Relaxed structures: NbW3S7Se

A uniaxial stress strained NbW3S7Se along [1-100]. Positive strain is tensile. The atoms and the rest of the lattice relaxed, so that the only stress is the imposed one.

NbW3S7Se (P3m1), -1% uniaxial strain along [1-100], relaxed in PBE+D3(BJ) (GPAW):
{"group": "Cm", "cell": {"a": 5.492, "b": 3.211, "c": 24.253, "beta": 90.0}, "sites": [["Nb", "2a", 0.333, 0, 0.1242], ["S", "2a", 0.1676, 0.5, 0.0582], ["S", "2a", 0.1676, 0.5, 0.1903], ["S", "2a", 0.1681, 0.5, 0.6935], ["S", "2a", 0.3322, 0, 0.8121], ["S", "2a", 0.3323, 0, 0.9407], ["S", "2a", 0.3323, 0, 0.4366], ["S", "2a", 0.3323, 0, 0.3078], ["Se", "2a", 0.168, 0.5, 0.5584], ["W", "2a", 0.1664, 0.5, 0.8763], ["W", "2a", 0.1664, 0.5, 0.3722], ["W", "2a", 0.3339, 0, 0.6297]]}

NbW3S7Se (P3m1), +1% uniaxial strain along [1-100], relaxed in PBE+D3(BJ) (GPAW):
{"group": "Cm", "cell": {"a": 5.603, "b": 3.196, "c": 24.205, "beta": 90.0}, "sites": [["Nb", "2a", 0.1664, 0.5, 0.8757], ["S", "2a", 0.1657, 0.5, 0.5636], ["S", "2a", 0.1657, 0.5, 0.692], ["S", "2a", 0.1658, 0.5, 0.0595], ["S", "2a", 0.1658, 0.5, 0.1877], ["S", "2a", 0.3342, 0, 0.8098], ["S", "2a", 0.3342, 0, 0.9415], ["S", "2a", 0.3344, 0, 0.3069], ["Se", "2a", 0.3344, 0, 0.4414], ["W", "2a", 0.1669, 0.5, 0.3704], ["W", "2a", 0.3331, 0, 0.6277], ["W", "2a", 0.3332, 0, 0.1237]]}

NbW3S7Se (P3m1), +2% uniaxial strain along [1-100], relaxed in PBE+D3(BJ) (GPAW):
{"group": "Cm", "cell": {"a": 5.658, "b": 3.189, "c": 24.175, "beta": 90.0}, "sites": [["Nb", "2a", 0.1663, 0.5, 0.8757], ["S", "2a", 0.1648, 0.5, 0.5637], ["S", "2a", 0.1648, 0.5, 0.6918], ["S", "2a", 0.1649, 0.5, 0.0597], ["S", "2a", 0.1649, 0.5, 0.1877], ["S", "2a", 0.3351, 0, 0.81], ["S", "2a", 0.3352, 0, 0.9414], ["S", "2a", 0.3355, 0, 0.307], ["Se", "2a", 0.3354, 0, 0.4413], ["W", "2a", 0.1672, 0.5, 0.3704], ["W", "2a", 0.3328, 0, 0.6277], ["W", "2a", 0.333, 0, 0.1237]]}

NbW3S7Se (P3m1), +2% uniaxial strain along [1-100], other dimensions held, relaxed in PBE+D3(BJ) (GPAW):
{"group": "Cm", "cell": {"a": 5.658, "b": 3.203, "c": 24.225, "beta": 90.0}, "sites": [["Nb", "2a", 0.1664, 0.5, 0.8757], ["S", "2a", 0.1651, 0.5, 0.5639], ["S", "2a", 0.1651, 0.5, 0.6916], ["S", "2a", 0.1652, 0.5, 0.1875], ["S", "2a", 0.1652, 0.5, 0.0599], ["S", "2a", 0.3349, 0, 0.8101], ["S", "2a", 0.3349, 0, 0.9412], ["S", "2a", 0.3351, 0, 0.3072], ["Se", "2a", 0.335, 0, 0.4411], ["W", "2a", 0.1671, 0.5, 0.3704], ["W", "2a", 0.3329, 0, 0.6277], ["W", "2a", 0.333, 0, 0.1237]]}
